Relaxed structures: HfN

In HfN, one Hf atom in 27 was replaced by Mg or Sb. All runs used one cell of 54 atoms, in which the atoms and the lattice relaxed.

Mg substituting for Hf in HfN (Fm-3m), 1 in 27, relaxed in r2SCAN:
{"group": "Fm-3m", "cell": {"a": 13.559}, "sites": [["Hf", "24e", 0, 0, 0.3347], ["Hf", "32f", 0.1669, 0.1669, 0.3331], ["Hf", "48h", 0, 0.166, 0.166], ["Mg", "4a", 0, 0, 0], ["N", "4b", 0, 0, 0.5], ["N", "24e", 0, 0, 0.1647], ["N", "32f", 0.1665, 0.1665, 0.1665], ["N", "48i", 0, 0.1666, 0.3334]]}

Mg substituting for Hf in HfN (Fm-3m), 1 in 27, relaxed in PBEsol:
{"group": "Fm-3m", "cell": {"a": 13.49}, "sites": [["Hf", "24e", 0, 0, 0.3344], ["Hf", "32f", 0.1669, 0.1669, 0.3331], ["Hf", "48h", 0, 0.1661, 0.1661], ["Mg", "4a", 0, 0, 0], ["N", "4b", 0, 0, 0.5], ["N", "24e", 0, 0, 0.1648], ["N", "32f", 0.1666, 0.1666, 0.1666], ["N", "48i", 0, 0.1665, 0.3335]]}

Mg substituting for Hf in HfN (Fm-3m), 1 in 27, relaxed in r2SCAN+SOC:
{"group": "Fm-3m", "cell": {"a": 13.553}, "sites": [["Hf", "24e", 0, 0, 0.3347], ["Hf", "32f", 0.1669, 0.1669, 0.3331], ["Hf", "48h", 0, 0.166, 0.166], ["Mg", "4a", 0, 0, 0], ["N", "4b", 0, 0, 0.5], ["N", "24e", 0, 0, 0.1647], ["N", "32f", 0.1665, 0.1665, 0.1665], ["N", "48i", 0, 0.1666, 0.3334]]}

Mg substituting for Hf in HfN (Fm-3m), 1 in 27, relaxed in HSE06:
{"group": "Fm-3m", "cell": {"a": 13.546}, "sites": [["Hf", "24e", 0, 0, 0.3347], ["Hf", "32f", 0.1669, 0.1669, 0.3331], ["Hf", "48h", 0, 0.1659, 0.1659], ["Mg", "4a", 0, 0, 0], ["N", "4b", 0, 0, 0.5], ["N", "24e", 0, 0, 0.1648], ["N", "32f", 0.1666, 0.1666, 0.1666], ["N", "48i", 0, 0.1666, 0.3334]]}

Sb substituting for Hf in HfN (Fm-3m), 1 in 27, relaxed in r2SCAN:
{"group": "Fm-3m", "cell": {"a": 13.624}, "sites": [["Hf", "24e", 0, 0, 0.335], ["Hf", "32f", 0.1676, 0.1676, 0.3324], ["Hf", "48h", 0, 0.1692, 0.1692], ["N", "4b", 0, 0, 0.5], ["N", "24e", 0, 0, 0.1704], ["N", "32f", 0.1657, 0.1657, 0.1657], ["N", "48i", 0, 0.1653, 0.3347], ["Sb", "4a", 0, 0, 0]]}

Sb substituting for Hf in HfN (Fm-3m), 1 in 27, relaxed in PBEsol:
{"group": "Fm-3m", "cell": {"a": 13.55}, "sites": [["Hf", "24e", 0, 0, 0.3352], ["Hf", "32f", 0.1672, 0.1672, 0.3328], ["Hf", "48h", 0, 0.1686, 0.1686], ["N", "4b", 0, 0, 0.5], ["N", "24e", 0, 0, 0.1706], ["N", "32f", 0.1663, 0.1663, 0.1663], ["N", "48i", 0, 0.1657, 0.3343], ["Sb", "4a", 0, 0, 0]]}

Sb substituting for Hf in HfN (Fm-3m), 1 in 27, relaxed in r2SCAN+SOC:
{"group": "Fm-3m", "cell": {"a": 13.617}, "sites": [["Hf", "24e", 0, 0, 0.3349], ["Hf", "32f", 0.1676, 0.1676, 0.3324], ["Hf", "48h", 0, 0.1694, 0.1694], ["N", "4b", 0, 0, 0.5], ["N", "24e", 0, 0, 0.1704], ["N", "32f", 0.1656, 0.1656, 0.1656], ["N", "48i", 0, 0.1652, 0.3348], ["Sb", "4a", 0, 0, 0]]}

Sb substituting for Hf in HfN (Fm-3m), 1 in 27, relaxed in HSE06:
{"group": "Fm-3m", "cell": {"a": 13.608}, "sites": [["Hf", "24e", 0, 0, 0.335], ["Hf", "32f", 0.1674, 0.1674, 0.3326], ["Hf", "48h", 0, 0.1689, 0.1689], ["N", "4b", 0, 0, 0.5], ["N", "24e", 0, 0, 0.1701], ["N", "32f", 0.166, 0.166, 0.166], ["N", "48i", 0, 0.1655, 0.3345], ["Sb", "4a", 0, 0, 0]]}
